Ge5S3Se2 (C2/m)

Ge5S3Se2 was derived from Pb5S3Se2 (C2/m; itself made from PbS by substitution) by replacing Pb by Ge.

How was it computed?
Structure relaxed by r2SCAN in our DFT code. Also run on that structure: the hybrid HSE06 (our DFT code). Relaxed separately: PBEsol (our DFT code).

Computing times, on virtual CPUs of a shared AMD EPYC server
Method | k-points | One run
r2SCAN (our DFT code) | 7×7×7 | 2.2 min on 1 CPU
r2SCAN (VASP) | 7×7×7 | not given
PBEsol (our DFT code) | 7×7×7 | 82 s on 1 CPU
HSE06 (our DFT code) | 4×4×4 | 92 s on 2 CPUs
One run is the wall time to compute the 10-atom cell from scratch, at fixed geometry with those k-points, plus any analysis of its bands, orbitals and charges, which differs between methods.

A machine-learned potential finds that this structure, once disturbed, distorts and gains at least 25 meV per atom. The formation energy's elemental references include the S8 molecule.

Where are the atoms?
{"space_group": "C2/m (No. 12)", "abc_angstrom": [12.844, 3.879, 9.54], "angles": [90, 119.43, 90], "sites": [["S", "2a", 0, 0, 0], ["S", "4i", 0.3967, 0, 0.5906], ["Se", "4i", 0.7978, 0, 0.1976], ["Ge", "4i", 0.4053, 0, 0.095], ["Ge", "4i", 0.2021, 0, 0.3106], ["Ge", "2c", 0, 0, 0.5]]}

What does the calculation predict?
Property | Method and value
Band gap (eV) | r2SCAN gives 0.00, HSE06 gives 0.16, PBEsol gives 0.00
Formation energy (eV/atom) | r2SCAN gives −0.143, PBEsol gives −0.262
Volume per atom (Å³) | r2SCAN gives 20.70, PBEsol gives 20.00
Bulk modulus (GPa) | PBEsol gives 69
Shear modulus (GPa) | PBEsol gives 50
Debye temperature from elasticity (K) | PBEsol gives 377

It has no band gap in r2SCAN. The hybrid M08-HX in the program VASP has no result, as it failed a test of convergence.

What is known of its stability?
The polar vibrations of monochalcogenides of Ge, Sn or Pb are sensitive to the pseudopotential, the basis and, with a narrow gap or none, the k-mesh. Under one functional, two programs can differ on them by tens of cm⁻¹, and even on whether the cell is stable, so a difference between methods needn't come from the functional. At 0 K, PBEsol finds it unstable, with imaginary vibration at the zone centre (down to 88i cm⁻¹).